Monoclinic Li2TaNbO6 from first principles

This crystal was built from Li2TaNbO6 (C2; itself made from LiNbO3 by substitution) by rearranging the Nb and Ta atoms into a pattern of space group C2/c.

The geometry is from PBE (VASP, 520 eV cutoff) under symmetry constraints. Single-point runs followed with the hybrid HSE06@PBE (GPAW). Values from the machine-learned potential MACE-MPA-0 follow a separate relaxation.

Computing times, on virtual CPUs of a shared server
Method | k-points | One run
PBE (VASP) | 5×5×2 | not given
r2SCAN (VASP) | 5×5×2 | not given
HSE06@PBE (GPAW) | 3×3×1 | 2.6 min on 4 CPUs
MACE-MPA-0 | n/a | under 1 s on 1 CPU
One run is the wall time to compute the 20-atom cell from scratch, at fixed geometry with those k-points, plus any analysis of its bands, orbitals and charges, which differs between methods.

A machine-learned potential finds that this structure, once disturbed, distorts and gains at least 12 meV per atom. The HSE06@PBE k-mesh misses a band edge, which was reached by a step of 0.08 eV along the PBE bands. In PBE, the valence edge lies off the points of symmetry and was only roughly located, which at times puts the hole mass 10% or more off.

Property | Method and value
Band gap (eV) | PBE gives 3.84, HSE06@PBE gives 5.81
Formation energy (eV/atom) | PBE gives −2.628, MACE-MPA-0 gives −2.708
Volume per atom (Å³) | PBE gives 12.53, MACE-MPA-0 gives 12.65
Harmonic-mean hole mass (m_e) | PBE gives 1.64

In PBE the gap is indirect; the valence edge is mainly O p; the conduction edge is mainly Nb d.

A sample of this composition has been made, with a cell that fits R3c (Buryy et al., 2021).

At 0 K, MACE-MPA-0 finds it unstable against strain.

data_Li2TaNbO6
_symmetry_space_group_name_H-M 'C2/c'
_symmetry_Int_Tables_number 15
_cell_length_a 5.099
_cell_length_b 9.722
_cell_length_c 10.287
_cell_angle_alpha 90
_cell_angle_beta 100.61
_cell_angle_gamma 90
loop_
_atom_site_label
_atom_site_fract_x
_atom_site_fract_y
_atom_site_fract_z
Li1 0.0109 0.3303 0.0069
O1 0.3092 0.4871 0.1504
O2 0.2457 0.1972 0.1316
O3 0.2535 0.2787 0.3662
Nb1 0 0.1688 0.75
Ta1 0 0.1442 0.25